Relaxed structures: SnGe

Films of SnGe with (10-10) faces were cut to different thicknesses. Each has the bulk's composition, and bare surfaces. The in-plane lattice was held at the bulk's, and all atoms relaxed.

SnGe (P63/mmc), relaxed in PBEsol (GPAW):
{"group": "P6_3/mmc", "cell": {"a": 3.863, "c": 7.23}, "sites": [["Ge", "2c", "1/3", "2/3", 0.25], ["Sn", "2a", 0, 0, 0]]}

The (10-10) surface of SnGe (P63/mmc), 6.7 Å film, relaxed in PBEsol (GPAW):
8
Lattice="3.863 0 0 0 7.23 0 0 0 18.5458" pbc="T T F"
Ge 0 1.808 6.425
Sn 1.931 0.255 7.821
Sn 1.931 3.36 7.821
Ge 0 5.423 8.275
Ge 1.931 1.808 10.27
Sn 0 3.87 10.725
Sn 0 6.975 10.725
Ge 1.931 5.423 12.121

The (10-10) surface of SnGe (P63/mmc), 10.0 Å film, relaxed in PBEsol (GPAW):
12
Lattice="3.863 0 0 0 7.23 0 0 0 21.8733" pbc="T T F"
Sn 1.931 3.886 7.308
Sn 1.931 6.959 7.308
Ge 0 1.808 7.676
Ge 0 5.423 8.787
Ge 1.931 1.808 9.564
Sn 0 0 10.937
Sn 0 3.615 10.937
Ge 1.931 5.423 12.309
Ge 0 1.808 13.087
Ge 0 5.423 14.198
Sn 1.931 0.271 14.565
Sn 1.931 3.344 14.565

The (10-10) surface of SnGe (P63/mmc), 13.3 Å film, relaxed in PBEsol (GPAW):
16
Lattice="3.863 0 0 0 7.23 0 0 0 25.2008" pbc="T T F"
Sn 1.931 3.87 7.195
Sn 1.931 6.975 7.195
Ge 0 1.808 7.702
Ge 0 5.423 8.688
Ge 1.931 1.808 9.542
Sn 0 3.68 10.914
Sn 0 7.165 10.914
Ge 1.931 5.423 12.138
Ge 0 1.808 13.063
Sn 1.931 0.065 14.286
Sn 1.931 3.55 14.286
Ge 0 5.423 15.659
Ge 1.931 1.808 16.513
Ge 1.931 5.423 17.498
Sn 0 0.255 18.006
Sn 0 3.36 18.006
